Monoclinic Y2PbTe4 from first principles

The starting structure is a calculated one from the Alexandria database (agm005929667).

PBEsol: plane-wave DFT (our DFT code), gave the structure
HSE06: hybrid DFT (VASP), at the PBEsol geometry
HSE12+SOC: hybrid DFT (our DFT code), at the PBEsol geometry
MACE-MPA-0: machine-learned potential, relaxed for itself

Computing times, on virtual CPUs of a shared AMD EPYC server
Method | k-points | One run
PBEsol (our DFT code) | 6×4×6 | 51 s on 1 CPU
r2SCAN (VASP) | 6×4×6 | not given
HSE06 (VASP) | 3×2×3 | not given
HSE12+SOC (our DFT code) | 4×2×4 | 4.1 min on 4 CPUs
MACE-MPA-0 | n/a | under 1 s on 1 CPU
One run is the wall time to compute the 7-atom cell from scratch, at fixed geometry with those k-points, plus any analysis of its bands, orbitals and charges, which differs between methods. Semilocal runs correct the energies, forces and stresses of HSE12+SOC (our DFT code) for a coarse k-mesh, and a single run's time leaves them out.

HSE12 is a refit of the screened hybrid HSE06, with more exact exchange.

{"space_group": "C2/m (No. 12)", "abc_angstrom": [16.588, 4.352, 7.522], "angles": [90, 115.16, 90], "sites": [["Y", "4i", 0.2595, 0, 0.2755], ["Te", "4i", 0.1267, 0, 0.4618], ["Te", "4i", 0.3597, 0, 0.0158], ["Pb", "2a", 0, 0, 0]]}

Y has 6 Te at 3.01 to 3.12 Å.

At 0 K, PBEsol finds no imaginary vibration at the zone centre.

Band gap (eV): PBEsol gives 0.59, HSE06 gives 1.14, HSE12+SOC gives 1.05
Formation energy (eV/atom): PBEsol gives −1.085, MACE-MPA-0 gives −1.150
Volume per atom (Å³): PBEsol gives 35.11, MACE-MPA-0 gives 37.12
Bulk modulus (GPa): PBEsol gives 33, MACE-MPA-0 gives 31
Harmonic-mean electron mass (m_e): PBEsol gives 0.268, HSE12+SOC gives 0.266
Harmonic-mean hole mass (m_e): PBEsol gives 0.47, HSE12+SOC gives 0.37
Shear modulus (GPa): PBEsol gives 16, MACE-MPA-0 gives 16
Debye temperature from elasticity (K): PBEsol gives 166, MACE-MPA-0 gives 165

In PBEsol the gap is indirect; the valence edge is mainly Te p; the conduction edge is mainly Y d.